Relaxed structures: TaWS2Se2

A uniaxial stress strained TaWS2Se2 along [1-100]. Positive strain is tensile. The atoms and the rest of the lattice relaxed, so that the only stress is the imposed one.

TaWS2Se2 (P3m1), -1.2% uniaxial strain along [1-100], relaxed in PBE+D3(BJ) (VASP):
{"group": "Cm", "cell": {"a": 5.623, "b": 3.297, "c": 24.808, "beta": 90.0}, "sites": [["S", "2a", 0.3347, 0, 0.1905], ["S", "2a", 0.4985, 0.5, 0.8139], ["S", "2a", 0.4986, 0.5, 0.9376], ["S", "2a", 0.4987, 0.5, 0.4374], ["Se", "2a", 0.3347, 0, 0.5552], ["Se", "2a", 0.3347, 0, 0.0572], ["Se", "2a", 0.3347, 0, 0.6953], ["Se", "2a", 0.4988, 0.5, 0.3077], ["Ta", "2a", 0.0003, 0, 0.1279], ["Ta", "2a", 0.0004, 0, 0.6252], ["W", "2a", 0.3328, 0, 0.8757], ["W", "2a", 0.3331, 0, 0.3763]]}

TaWS2Se2 (P3m1), +1.2% uniaxial strain along [1-100], relaxed in PBE+D3(BJ) (VASP):
{"group": "Cm", "cell": {"a": 5.76, "b": 3.276, "c": 24.739, "beta": 90.0}, "sites": [["S", "2a", 0.1681, 0.5, 0.8098], ["S", "2a", 0.4986, 0.5, 0.0627], ["S", "2a", 0.4986, 0.5, 0.5628], ["S", "2a", 0.4986, 0.5, 0.1859], ["Se", "2a", 0.168, 0.5, 0.9427], ["Se", "2a", 0.1682, 0.5, 0.4445], ["Se", "2a", 0.1682, 0.5, 0.3049], ["Se", "2a", 0.4987, 0.5, 0.692], ["Ta", "2a", 0.0003, 0, 0.8722], ["Ta", "2a", 0.0005, 0, 0.3747], ["W", "2a", 0.166, 0.5, 0.1243], ["W", "2a", 0.1662, 0.5, 0.6236]]}

TaWS2Se2 (P3m1), +2.4% uniaxial strain along [1-100], relaxed in PBE+D3(BJ) (VASP):
{"group": "Cm", "cell": {"a": 5.828, "b": 3.267, "c": 24.714, "beta": 90.0}, "sites": [["S", "2a", 0.1697, 0.5, 0.19], ["S", "2a", 0.497, 0.5, 0.9372], ["S", "2a", 0.497, 0.5, 0.8142], ["S", "2a", 0.4971, 0.5, 0.4371], ["Se", "2a", 0.1697, 0.5, 0.0575], ["Se", "2a", 0.1698, 0.5, 0.5557], ["Se", "2a", 0.1698, 0.5, 0.695], ["Se", "2a", 0.4972, 0.5, 0.3081], ["Ta", "2a", 0.001, 0, 0.1278], ["Ta", "2a", 0.001, 0, 0.6253], ["W", "2a", 0.1651, 0.5, 0.8756], ["W", "2a", 0.1655, 0.5, 0.3764]]}

TaWS2Se2 (P3m1), +2.4% uniaxial strain along [1-100], other dimensions held, relaxed in PBE+D3(BJ) (VASP):
{"group": "Cm", "cell": {"a": 5.828, "b": 3.286, "c": 24.778, "beta": 90.0}, "sites": [["S", "2a", 0.1688, 0.5, 0.1897], ["S", "2a", 0.4981, 0.5, 0.8145], ["S", "2a", 0.4981, 0.5, 0.9369], ["S", "2a", 0.4983, 0.5, 0.4368], ["Se", "2a", 0.1684, 0.5, 0.556], ["Se", "2a", 0.1684, 0.5, 0.6947], ["Se", "2a", 0.1687, 0.5, 0.0577], ["Se", "2a", 0.4984, 0.5, 0.3084], ["Ta", "2a", 0, 0, 0.6253], ["Ta", "2a", 0.0005, 0, 0.1278], ["W", "2a", 0.1659, 0.5, 0.8756], ["W", "2a", 0.1664, 0.5, 0.3764]]}
